Relaxed structures: Al2Ga3P4As

In Al2Ga3P4As, a fraction x of the Ga atoms was replaced by B. Every composition used one cell of 20 atoms with 6 of these sites, and the atoms and the lattice relaxed.

Al2Ga3P4As (Cm), relaxed in r2SCAN (VASP):
{"group": "Cm", "cell": {"a": 6.737, "b": 3.891, "c": 16.04, "beta": 98.04}, "sites": [["Al", "2a", 0.0993, 0.5, 0.7976], ["Al", "2a", 0.4986, 0.5, 0.9957], ["As", "2a", 0.3502, 0, 0.0507], ["Ga", "2a", 0.1999, 0, 0.5995], ["Ga", "2a", 0.3009, 0.5, 0.4022], ["Ga", "2a", 0.4012, 0, 0.205], ["P", "2a", 0.0497, 0.5, 0.6486], ["P", "2a", 0.1504, 0, 0.4508], ["P", "2a", 0.2508, 0.5, 0.2535], ["P", "2a", 0.449, 0.5, 0.8465]]}

Al2Ga3P4As (started in Cm), relaxed in PBEsol (VASP) (doubtful: it relaxed to a cell whose proportions differ from the given one's by over 8%):
{"group": "R3m", "cell": {"a": 3.884, "c": 47.593}, "sites": [["Al", "3a", 0, 0, 0.0015], ["Al", "3a", 0, 0, 0.401], ["As", "3a", 0, 0, 0.6496], ["Ga", "3a", 0, 0, 0.1992], ["Ga", "3a", 0, 0, 0.5982], ["Ga", "3a", 0, 0, 0.8003], ["P", "3a", 0, 0, 0.0513], ["P", "3a", 0, 0, 0.2488], ["P", "3a", 0, 0, 0.4507], ["P", "3a", 0, 0, 0.8498]]}

Al4Ga3B3P8As2 (Cm), relaxed in PBEsol (VASP) (doubtful: it relaxed to a cell whose proportions differ from the given one's by over 8%):
{"group": "Cm", "cell": {"a": 30.367, "b": 3.656, "c": 6.422, "beta": 92.93}, "sites": [["Al", "2a", 0.0009, 0, 0.9905], ["Al", "2a", 0.1044, 0.5, 0.2104], ["Al", "2a", 0.1076, 0, 0.6888], ["Al", "2a", 0.497, 0, 0.5192], ["As", "2a", 0.4607, 0, 0.8374], ["As", "2a", 0.4719, 0.5, 0.3211], ["B", "2a", 0.2071, 0, 0.3865], ["B", "2a", 0.2995, 0, 0.1006], ["B", "2a", 0.3906, 0, 0.8155], ["Ga", "2a", 0.2045, 0.5, 0.8968], ["Ga", "2a", 0.2983, 0.5, 0.5973], ["Ga", "2a", 0.3932, 0.5, 0.3007], ["P", "2a", 0.074, 0.5, 0.5322], ["P", "2a", 0.0792, 0, 0.0175], ["P", "2a", 0.1828, 0.5, 0.2498], ["P", "2a", 0.1851, 0, 0.6803], ["P", "2a", 0.2733, 0, 0.3889], ["P", "2a", 0.28, 0.5, 0.954], ["P", "2a", 0.3653, 0, 0.1042], ["P", "2a", 0.3745, 0.5, 0.6584]]}

Al4GaB5P8As2 (Cm), relaxed in PBEsol (VASP) (doubtful: it relaxed to a cell whose proportions differ from the given one's by over 8%):
{"group": "Cm", "cell": {"a": 29.859, "b": 3.521, "c": 6.145, "beta": 93.74}, "sites": [["Al", "2a", 0.1077, 0.5, 0.2051], ["Al", "2a", 0.1105, 0, 0.6998], ["Al", "2a", 0.4961, 0, 0.499], ["Al", "2a", 0.499, 0.5, 0.0001], ["As", "2a", 0.4593, 0.5, 0.3137], ["As", "2a", 0.4609, 0, 0.8251], ["B", "2a", 0.2082, 0, 0.3924], ["B", "2a", 0.2099, 0.5, 0.91], ["B", "2a", 0.2989, 0, 0.1025], ["B", "2a", 0.3891, 0.5, 0.296], ["B", "2a", 0.3914, 0, 0.801], ["Ga", "2a", 0.2986, 0.5, 0.6014], ["P", "2a", 0.075, 0.5, 0.5276], ["P", "2a", 0.0767, 0, 0.0207], ["P", "2a", 0.1867, 0.5, 0.2272], ["P", "2a", 0.1908, 0, 0.7297], ["P", "2a", 0.2735, 0, 0.3925], ["P", "2a", 0.2761, 0.5, 0.9538], ["P", "2a", 0.3669, 0, 0.1257], ["P", "2a", 0.3748, 0.5, 0.6266]]}

Al2B3P4As (Cm), relaxed in r2SCAN (VASP):
{"group": "Cm", "cell": {"a": 6.019, "b": 3.476, "c": 14.815, "beta": 97.77}, "sites": [["Al", "2a", 0.0024, 0, 0.0073], ["Al", "2a", 0.0933, 0.5, 0.7799], ["As", "2a", 0.3613, 0, 0.084], ["B", "2a", 0.192, 0, 0.5763], ["B", "2a", 0.3001, 0.5, 0.4003], ["B", "2a", 0.4086, 0, 0.2256], ["P", "2a", 0.0394, 0.5, 0.6185], ["P", "2a", 0.1475, 0, 0.4426], ["P", "2a", 0.2556, 0.5, 0.2665], ["P", "2a", 0.4497, 0.5, 0.849]]}

Al2B3P4As (Cm), relaxed in PBEsol (VASP) (doubtful: it relaxed to a cell whose proportions differ from the given one's by over 8%):
{"group": "Cm", "cell": {"a": 5.934, "b": 3.431, "c": 14.932, "beta": 97.6}, "sites": [["Al", "2a", 0.4074, 0, 0.2231], ["Al", "2a", 0.4989, 0.5, 0.9954], ["As", "2a", 0.1375, 0.5, 0.9121], ["B", "2a", 0.0907, 0.5, 0.7716], ["B", "2a", 0.1997, 0, 0.5989], ["B", "2a", 0.3083, 0.5, 0.425], ["P", "2a", 0.0499, 0, 0.151], ["P", "2a", 0.244, 0, 0.7317], ["P", "2a", 0.3525, 0.5, 0.5576], ["P", "2a", 0.4611, 0, 0.3837]]}
